Relaxed structures: YSc2InN4

A uniaxial stress strained YSc2InN4 along [100]. Positive strain is tensile. Indices refer to the conventional cell of the ordered crystal (I4/mmm). On the tetragonal axes of the simpler crystal in which Y and In aren't told apart, [100] is of the type <110>. The atoms and the rest of the lattice relaxed, so that the only stress is the imposed one.

YSc2InN4 (I4/mmm), +0.75% uniaxial strain along [100], relaxed in PBEsol (VASP):
{"group": "Immm", "cell": {"a": 4.634, "b": 4.676, "c": 9.193}, "sites": [["In", "2c", 0, 0, 0.5], ["N", "2b", 0, 0.5, 0.5], ["N", "2d", 0, 0.5, 0], ["N", "4i", 0, 0, 0.2501], ["Sc", "4j", 0, 0.5, 0.2499], ["Y", "2a", 0, 0, 0]]}

YSc2InN4 (I4/mmm), +1.5% uniaxial strain along [100], relaxed in PBEsol (VASP):
{"group": "Immm", "cell": {"a": 4.628, "b": 4.711, "c": 9.174}, "sites": [["In", "2c", 0, 0, 0.5], ["N", "2b", 0, 0.5, 0.5], ["N", "2d", 0, 0.5, 0], ["N", "4i", 0, 0, 0.2503], ["Sc", "4j", 0, 0.5, 0.2498], ["Y", "2a", 0, 0, 0]]}

YSc2InN4 (I4/mmm), +2.25% uniaxial strain along [100], relaxed in PBEsol (VASP):
{"group": "Immm", "cell": {"a": 4.622, "b": 4.745, "c": 9.156}, "sites": [["In", "2c", 0, 0, 0.5], ["N", "2b", 0, 0.5, 0.5], ["N", "2d", 0, 0.5, 0], ["N", "4i", 0, 0, 0.2505], ["Sc", "4j", 0, 0.5, 0.2497], ["Y", "2a", 0, 0, 0]]}

YSc2InN4 (I4/mmm), +2.25% uniaxial strain along [100], other dimensions held, relaxed in PBEsol (VASP):
{"group": "Immm", "cell": {"a": 4.641, "b": 4.745, "c": 9.213}, "sites": [["In", "2c", 0, 0, 0.5], ["N", "2b", 0, 0.5, 0.5], ["N", "2d", 0, 0.5, 0], ["N", "4i", 0, 0, 0.2503], ["Sc", "4j", 0, 0.5, 0.2498], ["Y", "2a", 0, 0, 0]]}
